Computed properties of PdInSn (P63mc)

PdInSn was derived from AuInSn (P63mc) by replacing Au by Pd.

Method
Structure relaxed by r2SCAN in our DFT code. Relaxed separately: PBEsol (our DFT code).

Computing times, on virtual CPUs of a shared AMD EPYC server
Method | k-points | One run
r2SCAN (our DFT code) | 10×10×5 | 43 s on 1 CPU
PBEsol (our DFT code) | 10×10×5 | 39 s on 1 CPU
mBEEF (VASP) | 10×10×5 | not given
r2SCAN+rVV10 (VASP) | 10×10×5 | not given
HSE06 (our DFT code) | 8×8×4 | 72 s on 4 CPUs
HISS (our DFT code) | 8×8×4 | 73 s on 4 CPUs
One run is the wall time to compute the 6-atom cell from scratch, at fixed geometry with those k-points, plus any analysis of its bands, orbitals and charges, which differs between methods.

The plasma energy is the unscreened one, from the bands' slopes on the Fermi surface, which was sampled on a fine grid of its own, and not on the k-mesh. It is not the plasmon's energy, which is shifted by transitions between bands. Among metals that have been measured, Drude fits to optical data mostly come within 10% of such values for simple and noble metals. They are up to about 40% lower for transition metals and their compounds, and lower still for strongly correlated ones. The mean over directions is a root mean square. The resistivity is only the part that phonons cause in a perfect, ordered crystal, by the Boltzmann equation with harmonic phonons and no thermal expansion. In tests, half of 74 compounds measured 1.1 to 2 times r2SCAN's value, or 1.2 to 2.1 times PBEsol's, in part from their defects. A quarter measured more, carbides often several times as much, and a few about a third less than was computed. The mean over directions is the inverse of the mean conductivity, and is near a polycrystal's value.

Structure
data_PdInSn
_symmetry_space_group_name_H-M 'P63mc'
_symmetry_Int_Tables_number 186
_cell_length_a 4.396
_cell_length_b 4.396
_cell_length_c 8.013
_cell_angle_alpha 90
_cell_angle_beta 90
_cell_angle_gamma 120
loop_
_atom_site_label
_atom_site_fract_x
_atom_site_fract_y
_atom_site_fract_z
In1 0 0 0.128
Sn1 0.3333 0.6667 0.3617
Pd1 0.3333 0.6667 0.0105

Properties
Property | r2SCAN | PBEsol
Formation energy (eV/atom) | −0.313 | −0.326
Volume per atom (Å³) | 22.35 | 21.84
Resistivity from phonons at 300 K (mean over directions), in μΩ cm | 14.1 | 13.8
Drude plasma energy (mean over directions), in eV | 6.54 | 6.53

It has no band gap in r2SCAN. It has none in HSE06 or HISS either.

Stability
At 0 K, r2SCAN finds no imaginary vibration in a supercell of 108 atoms.